Crystal record: MgCdScGa3O8 (R3m)

This crystal was built from MgCdGa4O8 (F-43m; itself made from CdGa2O4 by substitution) by replacing 25% of the Ga by Al in an ordered pattern, then replacing Al by Sc.

PBEsol: plane-wave DFT (VASP), gave the structure
SevenNet-l3i5: machine-learned potential, relaxed for itself

Computing times, on virtual CPUs of a shared server
Method | k-points | One run
PBEsol (VASP) | 6×6×6 | 3.3 min on 2 CPUs
SevenNet-l3i5 | n/a | under 1 s on 1 CPU
One run is the wall time to compute the 14-atom cell from scratch, at fixed geometry with those k-points, plus any analysis of its bands, orbitals and charges, which differs between methods.

data_MgCdScGa3O8
_symmetry_space_group_name_H-M 'R3m'
_symmetry_Int_Tables_number 160
_cell_length_a 6.05
_cell_length_b 6.05
_cell_length_c 15.067
_cell_angle_alpha 90
_cell_angle_beta 90
_cell_angle_gamma 120
loop_
_atom_site_label
_atom_site_fract_x
_atom_site_fract_y
_atom_site_fract_z
O1 0.292 0.146 0.0314
O2 0.1542 0.3083 0.2157
O3 0 0 0.3636
O4 0 0 0.8921
Mg1 0 0 0.5027
Sc1 0 0 0.1256
Ga1 0.3318 0.1659 0.2914
Cd1 0 0 0.7506

Mg has 4 O at 2.00 to 2.10 Å; Sc has 6 O at 2.09 to 2.11 Å; Cd has 4 O at 2.12 to 2.13 Å.

Property | Method and value
Band gap (eV) | PBEsol gives 2.39
Formation energy (eV/atom) | PBEsol gives −2.248, SevenNet-l3i5 gives −2.147
Volume per atom (Å³) | PBEsol gives 11.37, SevenNet-l3i5 gives 11.77
Bulk modulus (GPa) | SevenNet-l3i5 gives 151
Harmonic-mean electron mass (m_e) | PBEsol gives 0.268

In PBEsol the gap is direct; the valence edge is mainly O p; the conduction edge is mainly Ga s and O s.

At 0 K, SevenNet-l3i5 finds no imaginary vibration at the zone centre.